Relaxed structures: YSc2CBi

In YSc2CBi, one Bi atom in 6 was replaced by Ge or Sb. All runs used one cell of 30 atoms, in which the atoms and the lattice relaxed.

YSc2CBi (P2/m), relaxed in r2SCAN (VASP):
{"group": "P2/m", "cell": {"a": 4.594, "b": 4.595, "c": 4.903, "beta": 90.1}, "sites": [["Bi", "1e", 0.5, 0.5, 0], ["C", "1c", 0, 0, 0.5], ["Sc", "1f", 0, 0.5, 0.5], ["Sc", "1g", 0.5, 0, 0.5], ["Y", "1a", 0, 0, 0]]}

YSc2CBi (P2/m), relaxed in PBEsol (VASP):
{"group": "P2/m", "cell": {"a": 4.55, "b": 4.55, "c": 4.838, "beta": 90.1}, "sites": [["Bi", "1e", 0.5, 0.5, 0], ["C", "1c", 0, 0, 0.5], ["Sc", "1f", 0, 0.5, 0.5], ["Sc", "1g", 0.5, 0, 0.5], ["Y", "1a", 0, 0, 0]]}

Ge substituting for Bi in YSc2CBi (P2/m), 1 in 6, relaxed in r2SCAN (VASP):
{"group": "C2/m", "cell": {"a": 13.398, "b": 9.131, "c": 10.795, "beta": 111.86}, "sites": [["Bi", "2c", 0, 0, 0.5], ["Bi", "4i", 0.1658, 0, 0.1649], ["Bi", "4i", 0.1697, 0.5, 0.1693], ["C", "4f", 0.25, 0.25, 0.5], ["C", "8j", 0.0827, 0.2502, 0.8325], ["Ge", "2d", 0, 0.5, 0.5], ["Sc", "4e", 0.25, 0.25, 0], ["Sc", "4i", 0.0795, 0, 0.8194], ["Sc", "4i", 0.0848, 0.5, 0.8443], ["Sc", "4i", 0.2345, 0, 0.4969], ["Sc", "8j", 0.0808, 0.2757, 0.3406], ["Y", "4g", 0, 0.2453, 0], ["Y", "8j", 0.1631, 0.267, 0.6625]]}

Ge substituting for Bi in YSc2CBi (P2/m), 1 in 6, relaxed in PBEsol (VASP):
{"group": "C2/m", "cell": {"a": 13.239, "b": 9.052, "c": 10.653, "beta": 111.63}, "sites": [["Bi", "2c", 0, 0, 0.5], ["Bi", "4i", 0.1656, 0, 0.1656], ["Bi", "4i", 0.1695, 0.5, 0.1687], ["C", "4f", 0.25, 0.25, 0.5], ["C", "8j", 0.0829, 0.25, 0.8327], ["Ge", "2d", 0, 0.5, 0.5], ["Sc", "4e", 0.25, 0.25, 0], ["Sc", "4i", 0.081, 0, 0.824], ["Sc", "4i", 0.0841, 0.5, 0.8377], ["Sc", "4i", 0.2411, 0, 0.499], ["Sc", "8j", 0.0817, 0.2668, 0.3382], ["Y", "4g", 0, 0.2478, 0], ["Y", "8j", 0.1629, 0.2632, 0.6624]]}

Sb substituting for Bi in YSc2CBi (P2/m), 1 in 6, relaxed in r2SCAN (VASP):
{"group": "C2/m", "cell": {"a": 13.421, "b": 9.175, "c": 10.803, "beta": 111.78}, "sites": [["Bi", "2c", 0, 0, 0.5], ["Bi", "4i", 0.1658, 0, 0.1657], ["Bi", "4i", 0.1681, 0.5, 0.167], ["C", "4f", 0.25, 0.25, 0.5], ["C", "8j", 0.0831, 0.2499, 0.8331], ["Sb", "2d", 0, 0.5, 0.5], ["Sc", "4e", 0.25, 0.25, 0], ["Sc", "4i", 0.0806, 0, 0.828], ["Sc", "4i", 0.0853, 0.5, 0.8353], ["Sc", "4i", 0.2432, 0, 0.4971], ["Sc", "8j", 0.0824, 0.2626, 0.336], ["Y", "4g", 0, 0.2498, 0], ["Y", "8j", 0.1659, 0.2556, 0.6655]]}

Sb substituting for Bi in YSc2CBi (P2/m), 1 in 6, relaxed in PBEsol (VASP):
{"group": "C2/m", "cell": {"a": 13.272, "b": 9.085, "c": 10.669, "beta": 111.6}, "sites": [["Bi", "2c", 0, 0, 0.5], ["Bi", "4i", 0.1658, 0, 0.1661], ["Bi", "4i", 0.1679, 0.5, 0.167], ["C", "4f", 0.25, 0.25, 0.5], ["C", "8j", 0.0832, 0.25, 0.8332], ["Sb", "2d", 0, 0.5, 0.5], ["Sc", "4e", 0.25, 0.25, 0], ["Sc", "4i", 0.0818, 0, 0.8307], ["Sc", "4i", 0.0839, 0.5, 0.8323], ["Sc", "4i", 0.2477, 0, 0.4988], ["Sc", "8j", 0.0827, 0.2568, 0.3352], ["Y", "4g", 0, 0.2508, 0], ["Y", "8j", 0.1657, 0.2536, 0.6654]]}
